Relaxed structures: Pd5CdAs

A uniaxial stress strained Pd5CdAs along [001]. Positive strain is tensile. Indices refer to the conventional cell of the ordered crystal (P4/mmm). The atoms and the rest of the lattice relaxed, so that the only stress is the imposed one.

Pd5CdAs (P4/mmm), relaxed in PBE (VASP):
{"group": "P4/mmm", "cell": {"a": 4.05, "c": 7.087}, "sites": [["As", "1b", 0, 0, 0.5], ["Cd", "1c", 0.5, 0.5, 0], ["Pd", "1a", 0, 0, 0], ["Pd", "4i", 0, 0.5, 0.2904]]}

Pd5CdAs (P4/mmm), -0.75% uniaxial strain along [001], relaxed in PBE (VASP):
{"group": "P4/mmm", "cell": {"a": 4.061, "c": 7.034}, "sites": [["As", "1b", 0, 0, 0.5], ["Cd", "1c", 0.5, 0.5, 0], ["Pd", "1a", 0, 0, 0], ["Pd", "4i", 0, 0.5, 0.2901]]}

Pd5CdAs (P4/mmm), -1.5% uniaxial strain along [001], relaxed in PBE (VASP):
{"group": "P4/mmm", "cell": {"a": 4.072, "c": 6.981}, "sites": [["As", "1b", 0, 0, 0.5], ["Cd", "1c", 0.5, 0.5, 0], ["Pd", "1a", 0, 0, 0], ["Pd", "4i", 0, 0.5, 0.2898]]}

Pd5CdAs (P4/mmm), -2.25% uniaxial strain along [001], relaxed in PBE (VASP):
{"group": "P4/mmm", "cell": {"a": 4.083, "c": 6.928}, "sites": [["As", "1b", 0, 0, 0.5], ["Cd", "1c", 0.5, 0.5, 0], ["Pd", "1a", 0, 0, 0], ["Pd", "4i", 0, 0.5, 0.2894]]}

Pd5CdAs (P4/mmm), -2.25% uniaxial strain along [001], relaxed in r2SCAN (VASP):
{"group": "P4/mmm", "cell": {"a": 4.048, "c": 6.884}, "sites": [["As", "1b", 0, 0, 0.5], ["Cd", "1c", 0.5, 0.5, 0], ["Pd", "1a", 0, 0, 0], ["Pd", "4i", 0, 0.5, 0.2891]]}

Pd5CdAs (P4/mmm), -2.25% uniaxial strain along [001], other dimensions held, relaxed in PBE (VASP):
{"group": "P4/mmm", "cell": {"a": 4.05, "c": 6.928}, "sites": [["As", "1b", 0, 0, 0.5], ["Cd", "1c", 0.5, 0.5, 0], ["Pd", "1a", 0, 0, 0], ["Pd", "4i", 0, 0.5, 0.2895]]}
